Relaxed structures: Hg3SeTe2

Shear strain was applied to Hg3SeTe2 between [100] and [001]. The strain is the decrease of the right angle between them, in hundredths of a radian. Indices refer to the conventional cell of the ordered crystal (I-4m2). On the cubic axes of the simpler crystal in which Se and Te aren't told apart, [001] is of the type <100> and [100] is of the type <110>. Only the atoms relaxed in the strained cells.

Hg3SeTe2 (I-4m2), relaxed in LDA (Quantum ESPRESSO):
{"group": "I-4m2", "cell": {"a": 4.491, "c": 18.855}, "sites": [["Hg", "2b", 0, 0, 0.5], ["Hg", "4e", 0, 0, 0.1743], ["Se", "2d", 0, 0.5, 0.75], ["Te", "4f", 0, 0.5, 0.0872]]}

Hg3SeTe2 (I-4m2), relaxed in MS2 (VASP):
{"group": "I-4m2", "cell": {"a": 4.536, "c": 19.036}, "sites": [["Hg", "2b", 0, 0, 0.5], ["Hg", "4e", 0, 0, 0.1726], ["Se", "2d", 0, 0.5, 0.75], ["Te", "4f", 0, 0.5, 0.0867]]}

Hg3SeTe2 (I-4m2), +1.2% shear strain between [100] and [001], relaxed in PBEsol (ABINIT):
{"group": "Cm", "cell": {"a": 19.558, "b": 4.539, "c": 4.539, "beta": 102.73}, "sites": [["Hg", "2a", 0, 0.5, 0.4985], ["Hg", "2a", 0.1739, 0, 0.1743], ["Hg", "2a", 0.326, 0.5, 0.8214], ["Se", "2a", 0.25, 0.5, 0.25], ["Te", "2a", 0.0871, 0, 0.5905], ["Te", "2a", 0.4129, 0, 0.9153]]}

Hg3SeTe2 (I-4m2), +1.2% shear strain between [100] and [001], relaxed in MS2 (VASP):
{"group": "Cm", "cell": {"a": 19.515, "b": 4.536, "c": 4.536, "beta": 102.75}, "sites": [["Hg", "2a", 0.1726, 0, 0.1723], ["Hg", "2a", 0.3274, 0.5, 0.8229], ["Hg", "2a", 0.5, 0, 0.4987], ["Se", "2a", 0.25, 0.5, 0.2504], ["Te", "2a", 0.0867, 0, 0.5897], ["Te", "2a", 0.4133, 0, 0.916]]}

Hg3SeTe2 (I-4m2), +1.2% shear strain between [100] and [001], relaxed in LDA (CP2K):
{"group": "Cm", "cell": {"a": 19.388, "b": 4.502, "c": 4.502, "beta": 102.74}, "sites": [["Hg", "2a", 0, 0.5, 0.4995], ["Hg", "2a", 0.1743, 0, 0.1738], ["Hg", "2a", 0.3257, 0.5, 0.8208], ["Se", "2a", 0.25, 0.5, 0.2498], ["Te", "2a", 0.0872, 0, 0.5902], ["Te", "2a", 0.4127, 0, 0.9159]]}

Hg3SeTe2 (I-4m2), +2.4% shear strain between [100] and [001], relaxed in PBEsol (ABINIT):
{"group": "Cm", "cell": {"a": 19.506, "b": 4.539, "c": 4.539, "beta": 102.08}, "sites": [["Hg", "2a", 0.174, 0, 0.1735], ["Hg", "2a", 0.3261, 0.5, 0.8178], ["Hg", "2a", 0.5, 0, 0.4972], ["Se", "2a", 0.25, 0.5, 0.2506], ["Te", "2a", 0.087, 0, 0.5931], ["Te", "2a", 0.4129, 0, 0.9177]]}

Hg3SeTe2 (I-4m2), +2.4% shear strain between [100] and [001], relaxed in MS2 (VASP):
{"group": "Cm", "cell": {"a": 19.463, "b": 4.536, "c": 4.536, "beta": 102.1}, "sites": [["Hg", "2a", 0.1726, 0, 0.1713], ["Hg", "2a", 0.3274, 0.5, 0.8178], ["Hg", "2a", 0.5, 0, 0.4987], ["Se", "2a", 0.25, 0.5, 0.2506], ["Te", "2a", 0.0866, 0, 0.5922], ["Te", "2a", 0.4133, 0, 0.9194]]}

Hg3SeTe2 (I-4m2), +2.4% shear strain between [100] and [001], relaxed in LDA (CP2K):
{"group": "Cm", "cell": {"a": 19.337, "b": 4.502, "c": 4.502, "beta": 102.08}, "sites": [["Hg", "2a", 0, 0.5, 0.4991], ["Hg", "2a", 0.1743, 0, 0.1733], ["Hg", "2a", 0.3257, 0.5, 0.8159], ["Se", "2a", 0.25, 0.5, 0.2496], ["Te", "2a", 0.0872, 0, 0.5931], ["Te", "2a", 0.4127, 0, 0.919]]}

Hg3SeTe2 (I-4m2), +3.6% shear strain between [100] and [001], relaxed in PBEsol (ABINIT):
{"group": "Cm", "cell": {"a": 19.454, "b": 4.539, "c": 4.54, "beta": 101.42}, "sites": [["Hg", "2a", 0.174, 0, 0.1727], ["Hg", "2a", 0.3261, 0.5, 0.8139], ["Hg", "2a", 0.5, 0, 0.4963], ["Se", "2a", 0.2501, 0.5, 0.2511], ["Te", "2a", 0.087, 0, 0.5957], ["Te", "2a", 0.4128, 0, 0.9203]]}

Hg3SeTe2 (I-4m2), +3.6% shear strain between [100] and [001], relaxed in LDA (Quantum ESPRESSO):
{"group": "Cm", "cell": {"a": 19.227, "b": 4.491, "c": 4.491, "beta": 101.44}, "sites": [["Hg", "2a", 0, 0.5, 0.4987], ["Hg", "2a", 0.1743, 0, 0.1722], ["Hg", "2a", 0.3258, 0.5, 0.8109], ["Se", "2a", 0.2501, 0.5, 0.2498], ["Te", "2a", 0.0872, 0, 0.5958], ["Te", "2a", 0.4126, 0, 0.9226]]}

Hg3SeTe2 (I-4m2), +3.6% shear strain between [100] and [001], relaxed in MS2 (VASP):
{"group": "Cm", "cell": {"a": 19.411, "b": 4.536, "c": 4.536, "beta": 101.44}, "sites": [["Hg", "2a", 0.1726, 0, 0.1698], ["Hg", "2a", 0.3275, 0.5, 0.8145], ["Hg", "2a", 0.5, 0, 0.4976], ["Se", "2a", 0.2501, 0.5, 0.2518], ["Te", "2a", 0.0866, 0, 0.5943], ["Te", "2a", 0.4132, 0, 0.922]]}
